Relaxed structures: SnSiGe2

Biaxial strain was applied to SnSiGe2 in the (0001) plane. Positive strain is tensile. The atoms and the rest of the lattice relaxed, so that the only stress is the imposed one.

SnSiGe2 (P3m1), relaxed in LDA:
{"group": "P3m1", "cell": {"a": 4.064, "c": 6.75}, "sites": [["Ge", "1c", "2/3", "1/3", 0.5796], ["Ge", "1c", "2/3", "1/3", 0.9413], ["Si", "1a", 0, 0, 0.0484], ["Sn", "1a", 0, 0, 0.4307]]}

SnSiGe2 (P3m1), +1% biaxial strain in the (0001) plane, relaxed in LDA:
{"group": "P3m1", "cell": {"a": 4.105, "c": 6.725}, "sites": [["Ge", "1c", "2/3", "1/3", 0.578], ["Ge", "1c", "2/3", "1/3", 0.9418], ["Si", "1a", 0, 0, 0.048], ["Sn", "1a", 0, 0, 0.4323]]}

SnSiGe2 (P3m1), +2% biaxial strain in the (0001) plane, relaxed in LDA:
{"group": "P3m1", "cell": {"a": 4.146, "c": 6.703}, "sites": [["Ge", "1c", "2/3", "1/3", 0.5765], ["Ge", "1c", "2/3", "1/3", 0.9422], ["Si", "1a", 0, 0, 0.0476], ["Sn", "1a", 0, 0, 0.4337]]}

SnSiGe2 (P3m1), +3% biaxial strain in the (0001) plane, relaxed in LDA:
{"group": "P3m1", "cell": {"a": 4.186, "c": 6.682}, "sites": [["Ge", "1c", "2/3", "1/3", 0.5751], ["Ge", "1c", "2/3", "1/3", 0.9426], ["Si", "1a", 0, 0, 0.0473], ["Sn", "1a", 0, 0, 0.4351]]}

SnSiGe2 (P3m1), +3% biaxial strain in the (0001) plane, other dimensions held, relaxed in LDA:
{"group": "P3m1", "cell": {"a": 4.186, "c": 6.75}, "sites": [["Ge", "1c", "2/3", "1/3", 0.5758], ["Ge", "1c", "2/3", "1/3", 0.9418], ["Si", "1a", 0, 0, 0.048], ["Sn", "1a", 0, 0, 0.4344]]}
